Monoclinic Sn3Ge3Se3STe2 from first principles

This crystal was built from Sn3Ge3Se4Te2 (Cm; itself made from GeSe by substitution) by replacing 25% of the Se by S in an ordered pattern.

Method
PBEsol: plane-wave DFT (our DFT code), gave the structure
PET-OMAD-S: machine-learned potential, relaxed for itself
r2SCAN: meta-GGA DFT (our DFT code), relaxed for itself
SOGGA: plane-wave DFT (VASP), relaxed for itself

Computing times, on virtual CPUs of a shared AMD EPYC server
Method | k-points | One run
PBEsol (our DFT code) | 6×3×6 | 1.9 min on 1 CPU
SOGGA (VASP) | 6×3×6 | not given
r2SCAN (our DFT code) | 6×3×6 | 1.8 min on 1 CPU
r2SCAN50 (VASP) | 3×2×3 | not given
HSE06 (VASP) | 3×2×3 | not given
PET-OMAD-S | n/a | under 1 s on 1 CPU
One run is the wall time to compute the 12-atom cell from scratch, at fixed geometry with those k-points, plus any analysis of its bands, orbitals and charges, which differs between methods.

Spin-orbit coupling is left out of the properties listed below, though the crystal holds Te. The formation energy's elemental references include the S8 molecule. SOGGA is a GGA for solids, which keeps the gradient expansion to second order.

Structure
The crystal is monoclinic (Cm). Its primitive cell in extended XYZ format, in Å:
12
Lattice="0 4.122 0 -1.9904 0 8.095 9.1251 -2.061 -0.0764" pbc="T T T"
Ge 2.385 2.061 2.661
Ge 4.826 0 5.364
Ge 1.672 2.061 6.552
S 4.021 2.061 7.305
Se -0.509 2.061 2.126
Se 1.967 0 4.848
Se 7.459 0 6.038
Sn 7.031 2.061 7.943
Sn 5.875 0 1.063
Sn -0.821 0 4.085
Te 2.773 0 0.738
Te 5.135 2.061 3.437

Properties
Property | PBEsol | PET-OMAD-S | r2SCAN | SOGGA
Band gap (eV) | n/a | n/a | 0.33 | n/a
Formation energy (eV/atom) | −0.284 | −0.283 | −0.234 | −0.285
Volume per atom (Å³) | 25.32 | 25.39 | 27.28 | 24.63
Bulk modulus (GPa) | 42 | 40 | 31 | n/a
Harmonic-mean hole mass (m_e) | n/a | n/a | 0.14 | n/a
Shear modulus (GPa) | 26 | 21 | 18 | n/a

Stability
The polar vibrations of monochalcogenides of Ge, Sn or Pb are sensitive to the pseudopotential, the basis and, with a narrow gap or none, the k-mesh. Under one functional, two programs can differ on them by tens of cm⁻¹, and even on whether the cell is stable, so a difference between methods needn't come from the functional. At 0 K, PBEsol finds no imaginary vibration at the zone centre.